Relaxed structures: GdYTe2

Biaxial strain was applied to GdYTe2 in the (11-20) plane. Positive strain is tensile. The atoms and the rest of the lattice relaxed, so that the only stress is the imposed one.

GdYTe2 (P-6m2), -1.2% biaxial strain in the (11-20) plane, spin-polarized, relaxed in PBEsol (VASP):
{"group": "Amm2", "cell": {"a": 7.96, "b": 4.106, "c": 6.948}, "sites": [["Gd", "2a", 0, 0, 0.0015], ["Te", "4c", 0.2528, 0, 0.6652], ["Y", "2b", 0.5, 0, 0.0015]]}

GdYTe2 (P-6m2), +1.2% biaxial strain in the (11-20) plane, spin-polarized, relaxed in PBEsol (VASP):
{"group": "Amm2", "cell": {"a": 8.153, "b": 4.02, "c": 7.117}, "sites": [["Gd", "2a", 0, 0, 0.0013], ["Te", "4c", 0.2531, 0, 0.3321], ["Y", "2b", 0.5, 0, 0.0012]]}

GdYTe2 (P-6m2), +2.4% biaxial strain in the (11-20) plane, spin-polarized, relaxed in PBEsol (VASP):
{"group": "Amm2", "cell": {"a": 8.25, "b": 3.986, "c": 7.201}, "sites": [["Gd", "2a", 0, 0, 0.0022], ["Te", "4c", 0.2533, 0, 0.3312], ["Y", "2b", 0.5, 0, 0.0021]]}

GdYTe2 (P-6m2), +2.4% biaxial strain in the (11-20) plane, other dimensions held, spin-polarized, relaxed in PBEsol (VASP):
{"group": "Amm2", "cell": {"a": 8.25, "b": 4.06, "c": 7.201}, "sites": [["Gd", "2a", 0, 0, 0.0012], ["Te", "4c", 0.2535, 0, 0.3321], ["Y", "2b", 0.5, 0, 0.0012]]}
